Magnetic moments of MgCdNiF6 (P-31c)

The starting structure is that of LiCdFeF6 (P-31c), with Fe replaced by Ni, and Li replaced by Mg.

Method
VASP relaxed the atoms and the lattice in PBE+U, with PBE PAW potentials (F, Mg, Ni_pv, Cd), a 520 eV cutoff, Gaussian smearing of 0.05 eV, U = 6.2 eV on Ni d and 5×5×3 k-points along the computed cell's own vectors. r2SCAN was run once at that geometry, with no U, from the same starting spins. The spins are collinear and spin–orbit coupling is left out, so no moment has an orbital part. An atom's moment is the part within a sphere round it, so the atoms' moments needn't add up to the cell's. In a test, such moments on V to Ni lay typically 0.2 to 0.4 μB from measured ordered moments. In a test, a search of spin orders like the one below ended with antiparallel spins for three in four known antiferromagnets, and with parallel ones for seven in eight ferromagnets.

Computing times, on virtual CPUs of a shared server
Method | k-points | Work | Runs | Total CPU time
PBE+U (VASP) | 5×5×3 | 1 cell of 18 atoms, relaxed | 3 | 33 min
r2SCAN (VASP) | 5×5×3 | 1 cell of 18 atoms, fixed geometry | 1 | 39 min
A total includes any relaxation, mostly from another method's geometry, and further runs for band edges, spin states, other properties or references, whose cells and meshes can differ.

The PBE+U formation energy is against the pure elements, each relaxed by the same method but with no U on Ni. It includes the fitted corrections of Wang et al. (2021) that the Materials Project uses: −0.462 eV for each F and −2.541 eV for each Ni. In a test on known compounds, such values lay typically 0.05 eV per atom from measured enthalpies, and over 0.18 in one case of ten. It doesn't show whether the crystal is stable against other compounds.

Structure
The crystal is trigonal, P-31c (No. 163), with a = 5.261 Å, c = 9.648 Å. These and the sites are of the conventional cell, and the computed one has 18 atoms.

Element | Site | Position | Spin moment in PBE+U (μB) | Spin moment in r2SCAN (μB)
F | 12i | 0.3554, 0.0034, 0.3621 | 0.02 | 0.04
Mg | 2d | 2/3, 1/3, 1/4 | 0.00 | 0.00
Ni | 2c | 1/3, 2/3, 1/4 | 1.84 | 1.76
Cd | 2b | 0, 0, 0 | 0.00 | 0.00

Results
Property | Method and value
Net spin moment of the 18-atom cell | PBE+U gives 4.00 μB, r2SCAN gives 4.00 μB
Formation energy | PBE+U gives −2.890 eV/atom
Volume | PBE+U gives 12.85 Å³ per atom

In PBE+U the state given has parallel spins, and a gap at the computed k-points. Its spins started with sizes of 3 μB on Ni. The crystal was first relaxed from a start with parallel spins, and one other pattern of signs was then tried at that geometry. The first state is the one given. The other had antiparallel spins that cancel, and lay within 1 meV per atom of Ni of it, above or below. So small a difference leaves the true order open. The relaxation kept the symmetry of the atoms and their starting spins. Any distortions of under 0.02 Å were then averaged out.